Relaxed structures: La5Pd2Ga

One point defect at a time was put into La5Pd2Ga: La vacancy (14-fold site); Pd interstitial. The perfect cell has 32 atoms. Its lattice was held, and the atoms relaxed.

La5Pd2Ga (Fmmm), relaxed in r2SCAN:
{"group": "Fmmm", "cell": {"a": 11.542, "b": 11.542, "c": 13.673}, "sites": [["Ga", "8f", 0.25, 0.25, 0.25], ["La", "8e", 0.25, 0.25, 0], ["La", "16m", 0, 0.1626, 0.1452], ["La", "16n", 0.1622, 0, 0.3547], ["Pd", "8g", 0.1293, 0, 0], ["Pd", "8h", 0, 0.1296, 0.5]]}

La5Pd2Ga (Fmmm), relaxed in PBEsol:
{"group": "Fmmm", "cell": {"a": 11.332, "b": 11.332, "c": 13.415}, "sites": [["Ga", "8f", 0.25, 0.25, 0.25], ["La", "8e", 0.25, 0.25, 0], ["La", "16m", 0, 0.1637, 0.1463], ["La", "16n", 0.1634, 0, 0.3535], ["Pd", "8g", 0.1276, 0, 0], ["Pd", "8h", 0, 0.1277, 0.5]]}

A neutral La vacancy (14-fold site) in La5Pd2Ga (Fmmm), 32-atom cell, relaxed in r2SCAN:
{"group": "C2/m", "cell": {"a": 11.542, "b": 13.673, "c": 11.542, "beta": 90.0}, "sites": [["Ga", "4g", 0, 0.2609, 0], ["Ga", "4h", 0, 0.2474, 0.5], ["La", "2b", 0, 0.5, 0], ["La", "2c", 0, 0, 0.5], ["La", "2d", 0, 0.5, 0.5], ["La", "8j", 0.0841, 0.3534, 0.2544], ["La", "8j", 0.0865, 0.1395, 0.7685], ["La", "8j", 0.2273, 0.139, 0.0829], ["La", "8j", 0.248, 0.353, 0.5873], ["Pd", "4i", 0.1208, 0.5, 0.7512], ["Pd", "4i", 0.1233, 0, 0.2621], ["Pd", "4i", 0.238, 0.5, 0.1248], ["Pd", "4i", 0.2489, 0, 0.619]]}

A neutral La vacancy (14-fold site) in La5Pd2Ga (Fmmm), 32-atom cell, relaxed in PBEsol:
{"group": "C2/m", "cell": {"a": 11.332, "b": 13.415, "c": 11.332, "beta": 90.0}, "sites": [["Ga", "4g", 0, 0.2619, 0], ["Ga", "4h", 0, 0.2461, 0.5], ["La", "2b", 0, 0.5, 0], ["La", "2c", 0, 0, 0.5], ["La", "2d", 0, 0.5, 0.5], ["La", "8j", 0.0844, 0.3524, 0.2552], ["La", "8j", 0.0853, 0.1412, 0.7677], ["La", "8j", 0.229, 0.1403, 0.0825], ["La", "8j", 0.2468, 0.3518, 0.5866], ["Pd", "4i", 0.122, 0.5, 0.7519], ["Pd", "4i", 0.1238, 0, 0.261], ["Pd", "4i", 0.2393, 0.5, 0.1256], ["Pd", "4i", 0.2482, 0, 0.6201]]}

A neutral Pd interstitial in La5Pd2Ga (Fmmm), 32-atom cell, relaxed in r2SCAN:
33
Lattice="-4.0806 4.0806 6.8366 4.0806 -4.0806 6.8366 8.1613 8.1613 0" pbc="T T T"
La 0.151 0.115 0.27
La 5.424 6.832 1.845
La 2.79 1.687 2.113
Ga 4.255 4.243 3.219
Ga 8.107 8.004 3.391
Pd 1.705 4.179 3.969
La 5.412 1.503 4.724
La 2.745 6.919 4.758
La 2.756 -1.317 4.897
La 6.826 5.563 4.897
La 5.335 9.487 4.886
La 0.741 2.059 5.286
La 3.752 4.061 6.388
Pd 7.174 3.122 6.628
Pd 5.229 -0.955 6.71
Pd 3.056 1.075 6.842
Pd 0.998 5.089 6.816
Pd 5.095 7.09 6.842
Pd 3.02 9.223 6.756
Pd 9.307 5.142 6.929
Pd -1.172 3.093 7.198
La 8.229 7.793 7.486
La 5.484 1.645 8.526
La 2.731 6.842 8.712
La 6.595 5.252 8.829
La 5.395 9.408 8.818
La 3.003 -1.165 8.898
La 1.33 2.826 8.953
Ga 4.005 4.136 10.127
Ga 0.087 0.027 10.479
La 2.828 1.168 11.699
La 5.552 7.005 11.652
La 4.089 4.088 13.277

A neutral Pd interstitial in La5Pd2Ga (Fmmm), 32-atom cell, relaxed in PBEsol:
33
Lattice="-4.0063 4.0063 6.7073 4.0063 -4.0063 6.7073 8.0126 8.0126 0" pbc="T T T"
La 0.101 0.123 0.215
La 5.323 6.707 1.815
La 2.691 1.652 2.091
Ga 4.15 4.179 3.157
Ga 7.958 7.878 3.295
Pd 1.663 4.141 3.958
La 5.294 1.465 4.607
La 2.676 -1.3 4.74
La 2.711 6.828 4.676
La 6.709 5.463 4.761
La 5.277 9.315 4.794
La 0.725 2.014 5.208
La 3.728 4.009 6.302
Pd 5.111 -0.933 6.548
Pd 7.053 3.071 6.469
Pd 3.02 1.051 6.695
Pd 0.976 4.988 6.73
Pd 9.133 5.037 6.746
Pd 5.001 6.963 6.726
Pd 2.984 9.048 6.664
Pd -1.15 3.053 7.108
La 8.069 7.679 7.314
La 5.41 1.618 8.365
La 2.669 6.714 8.598
La 2.917 -1.141 8.725
La 6.531 5.169 8.662
La 5.304 9.223 8.68
La 1.332 2.762 8.824
Ga 3.958 4.065 9.938
Ga 0.087 0.003 10.273
La 5.44 6.822 11.395
La 2.765 1.139 11.479
La 4.011 3.97 13.053
